Crystal record: Li2Mn2Si2O7 (Ama2)

The starting structure is Materials Project mp-859108.

Method
VASP relaxed the atoms and the lattice in PBE+U, with PBE PAW potentials (Li_sv, O, Si, Mn_pv), a 520 eV cutoff, Gaussian smearing of 0.05 eV, U = 3.9 eV on Mn d and 2×5×5 k-points along the computed cell's own vectors. r2SCAN was run once at that geometry, with no U, from the same starting spins. The spins are collinear and spin–orbit coupling is left out, so no moment has an orbital part. An atom's moment is the part within a sphere round it, so the atoms' moments needn't add up to the cell's. In a test, such moments on V to Ni lay typically 0.2 to 0.4 μB from measured ordered moments. In a test, a search of spin orders like the one below ended with antiparallel spins for three in four known antiferromagnets, and with parallel ones for seven in eight ferromagnets.

Computing times, on virtual CPUs of a shared server
Method | k-points | Work | Runs | Total CPU time
PBE+U (VASP) | 2×5×5 | 1 cell of 26 atoms, relaxed | 6 | 2.1 h
r2SCAN (VASP) | 2×5×5 | 1 cell of 26 atoms, fixed geometry | 1 | 36 min
A total includes any relaxation, mostly from another method's geometry, and further runs for band edges, spin states, other properties or references, whose cells and meshes can differ.

The PBE+U formation energy is against the pure elements, each relaxed by the same method but with no U on Mn. It includes the fitted corrections of Wang et al. (2021) that the Materials Project uses: −0.687 eV for each O and −1.668 eV for each Mn. In a test on known compounds, such values lay typically 0.05 eV per atom from measured enthalpies, and over 0.18 in one case of ten. It doesn't show whether the crystal is stable against other compounds.

Structure
The crystal is orthorhombic (Ama2). Its 26-atom cell in fractional coordinates:
a, b, c = 13.378, 4.996, 4.996 Å; α, β, γ = 118.77°, 90°, 90°
Li 0.0813 0.7544 0.3478
Li 0.4187 0.7544 0.3478
Li 0.9187 0.3478 0.7544
Li 0.5813 0.3478 0.7544
O 0.75 0.8385 0.3824
O 0.25 0.3824 0.8385
O 0.6336 0.3381 0.1266
O 0.8664 0.3381 0.1266
O 0.3664 0.1266 0.3381
O 0.1336 0.1266 0.3381
O 0.3708 0.7387 0.7068
O 0.1292 0.7387 0.7068
O 0.8708 0.7068 0.7387
O 0.6292 0.7068 0.7387
O 0.5565 0.9253 0.3849
O 0.9435 0.9253 0.3849
O 0.0565 0.3849 0.9253
O 0.4435 0.3849 0.9253
Si 0.8632 0.6916 0.4031
Si 0.6368 0.6916 0.4031
Si 0.1368 0.4031 0.6916
Si 0.3632 0.4031 0.6916
Mn 0.5 0.0265 0.0265
Mn 0 0.0265 0.0265
Mn 0.75 0.0036 0.0345
Mn 0.25 0.0345 0.0036

Spin moments in μB, in the same order of atoms:
PBE+U: 0.00 0.00 0.00 0.00 −0.02 −0.02 0.00 0.00 0.00 0.00 0.00 0.00 0.00 0.00 0.02 0.02 0.02 0.02 0.00 0.00 0.00 0.00 4.64 4.64 −4.64 −4.64
r2SCAN: 0.00 0.00 0.00 0.00 −0.02 −0.02 0.00 0.00 0.00 0.00 0.00 0.00 0.00 0.00 0.02 0.02 0.02 0.02 0.00 0.00 0.00 0.00 4.57 4.57 −4.57 −4.57

Results
Property | Method and value
Net spin moment of the 26-atom cell | PBE+U gives 0.00 μB, r2SCAN gives 0.02 μB
Formation energy | PBE+U gives −2.708 eV/atom
Volume | PBE+U gives 11.26 Å³ per atom

In PBE+U the state given has antiparallel spins that cancel, and a gap at the computed k-points. Its spins started with sizes of 5 μB on Mn. The crystal was first relaxed from a start with parallel spins, and two other patterns of signs were then tried at that geometry. The lower lay 4 meV per atom of Mn below the first state, so it was relaxed in its turn and is the one given. The first had parallel spins, with a net moment of 20.00 μB for this cell. So small a difference leaves the true order open. The relaxation kept the symmetry of the atoms and their starting spins. Any distortions of under 0.02 Å were then averaged out.